Relaxed structures: BAs

Films of BAs with (110) faces were cut to different thicknesses. Each has the bulk's composition, and bare surfaces. The in-plane lattice was held at the bulk's, and all atoms relaxed.

The (110) surface of BAs (F-43m), 5.1 Å film, relaxed in PBEsol (VASP):
6
Lattice="4.7777 0 0 0 3.3783 0 0 0 16.3804" pbc="T T F"
As 3.569 0 6.3
B 2.575 1.689 6.873
B 4.595 0 8.19
As 1.032 1.689 8.19
B 2.575 1.689 9.507
As 3.569 0 10.081

The (110) surface of BAs (F-43m), 8.5 Å film, relaxed in PBEsol (VASP):
10
Lattice="4.7777 0 0 0 3.3783 0 0 0 19.7608" pbc="T T F"
As 3.61 0 6.324
B 2.613 1.689 6.879
B 4.696 0 8.175
As 1.094 1.689 8.182
As 3.514 0 9.88
B 2.322 1.689 9.88
B 4.696 0 11.586
As 1.094 1.689 11.579
B 2.613 1.689 12.882
As 3.61 0 13.437
